Relaxed structures: Ti3Pb

The outermost plane of Pb on both faces of a (0001) film of Ti3Pb was replaced by Al, In or Sn. The film has 16 atoms in its cell. They relaxed, at the in-plane lattice that an earlier step gave it.

A (0001) film of Ti3Pb, about 10 Å thick, relaxed in PBEsol (VASP):
16
Lattice="5.9034 0 0 -2.9517 5.1125 0 0 0 20.1143" pbc="T T F"
Pb 2.952 1.704 6.137
Ti 0 1.735 6.631
Ti -1.449 4.245 6.631
Ti 1.449 4.245 6.631
Ti 1.427 0.824 8.772
Ti 4.476 0.824 8.772
Ti 2.952 3.464 8.772
Pb 0 3.408 8.988
Pb 2.952 1.704 11.126
Ti 0 1.648 11.342
Ti -1.525 4.288 11.342
Ti 1.524 4.288 11.342
Ti 1.503 0.868 13.483
Ti 4.401 0.868 13.483
Ti 2.952 3.377 13.483
Pb 0 3.408 13.977

A (0001) film of Ti3Pb, about 10 Å thick, with Al for the outermost Pb, spin-polarized, relaxed in PBEsol (VASP):
16
Lattice="5.9034 0 0 -2.9517 5.1125 0 0 0 20.841" pbc="T T F"
Al 2.952 1.704 6.891
Ti 0 1.755 6.985
Ti -1.432 4.235 6.985
Ti 1.432 4.235 6.985
Ti 1.439 0.831 9.088
Ti 4.464 0.831 9.088
Ti 2.952 3.451 9.088
Pb 0 3.408 9.373
Pb 2.952 1.704 11.468
Ti 0 1.662 11.753
Ti -1.512 4.282 11.753
Ti 1.512 4.282 11.753
Ti 1.52 0.877 13.856
Ti 4.384 0.877 13.856
Ti 2.952 3.358 13.856
Al 0 3.408 13.95

A (0001) film of Ti3Pb, about 10 Å thick, with In for the outermost Pb, spin-polarized, relaxed in PBEsol (VASP):
16
Lattice="5.9034 0 0 -2.9517 5.1125 0 0 0 20.841" pbc="T T F"
In 2.952 1.704 6.68
Ti 0 1.753 6.976
Ti -1.433 4.236 6.976
Ti 1.433 4.236 6.976
Ti 1.424 0.822 9.118
Ti 4.479 0.822 9.118
Ti 2.952 3.468 9.118
Pb 0 3.408 9.356
Pb 2.952 1.704 11.485
Ti 0 1.645 11.723
Ti -1.527 4.29 11.723
Ti 1.527 4.29 11.723
Ti 1.518 0.877 13.865
Ti 4.385 0.877 13.865
Ti 2.952 3.359 13.865
In 0 3.408 14.161

A (0001) film of Ti3Pb, about 10 Å thick, with Sn for the outermost Pb, spin-polarized, relaxed in PBEsol (VASP):
16
Lattice="5.9034 0 0 -2.9517 5.1125 0 0 0 20.841" pbc="T T F"
Sn 2.952 1.704 6.656
Ti 0 1.752 6.985
Ti -1.434 4.236 6.985
Ti 1.434 4.236 6.985
Ti 1.426 0.824 9.121
Ti 4.477 0.824 9.121
Ti 2.952 3.465 9.121
Pb 0 3.408 9.365
Pb 2.952 1.704 11.476
Ti 0 1.647 11.72
Ti -1.525 4.289 11.72
Ti 1.525 4.289 11.72
Ti 1.517 0.876 13.856
Ti 4.386 0.876 13.856
Ti 2.952 3.36 13.856
Sn 0 3.408 14.185
